Monoclinic Sc6Si2BC from first principles

This crystal was modelled from Zr3SiC (Cmcm) by making a 1 + 1 superlattice of C and B (001) planes (on the ordered crystal's own axes), then replacing Zr by Sc.

Method
Structure relaxed by r2SCAN in the program VASP. Also run on that structure: TM (VASP). Relaxed separately: PBEsol (GPAW) and the machine-learned potential PET-OMat-S.

Computing times, on virtual CPUs of a shared Intel Xeon server
Method | k-points | One run
r2SCAN (VASP) | 9×9×3 | not given
r2SCAN (GPAW) | 9×9×3 | 25 min on 8 CPUs
PBEsol (GPAW) | 9×9×3 | 6.9 min on 8 CPUs
TM (VASP) | 9×9×3 | not given
PET-OMat-S | n/a | under 1 s on 1 CPU
One run is the wall time to compute the 10-atom cell from scratch, at fixed geometry with those k-points, plus any analysis of its bands, orbitals and charges, which differs between methods.

The formation energy's elemental references include diamond-cubic C. TM is Tao and Mo's meta-GGA, which comes from an expansion of the density matrix. The density of states is a broadened average over interpolated bands, and can be 20% or more from the value at the Fermi level itself.

Structure
Monoclinic, C2/m (No. 12), with a = 11.705 Å, b = 3.487 Å, c = 8.863 Å, β = 91.0°
B 2a (0, 0, 0)
C 2c (0, 0, 1/2)
Si 4i (0.2484, 0, 0.257)
Sc 4i (0.0629, 0, 0.746), 4i (0.6327, 0, 0.051), 4i (0.3747, 0, 0.548)

Stability
At 0 K, PET-OMat-S finds no imaginary vibration in a supercell of 80 atoms.

Properties
Property | r2SCAN | PBEsol | PET-OMat-S | TM
Formation energy (eV/atom) | −0.598 | −0.556 | −0.534 | n/a
Volume per atom (Å³) | 18.09 | 17.40 | 17.95 | n/a
Bulk modulus (GPa) | n/a | n/a | 90 | n/a
Density of states at E_F (states/eV per atom) | 0.71 | 0.89 | n/a | 0.80

It has no band gap in r2SCAN, and the states at the Fermi level are mainly Sc d.